Relaxed structures: CeHfO4

In CeHfO4, every Hf atom was replaced by Ge or Sn. Each began in the structure of CeHfO4, and the atoms and the lattice relaxed within its symmetry.

CeGeO4 (C2/c), held on the lattice of CeHfO4, relaxed in PBEsol (VASP):
{"group": "C2/c", "cell": {"a": 7.114, "b": 10.822, "c": 5.177, "beta": 131.35}, "sites": [["Ce", "4e", 0, 0.1275, 0.75], ["Ge", "4e", 0, 0.3834, 0.25], ["O", "8f", 0.1511, 0.2915, 0.1428], ["O", "8f", 0.25, 0.0411, 0.3518]]}
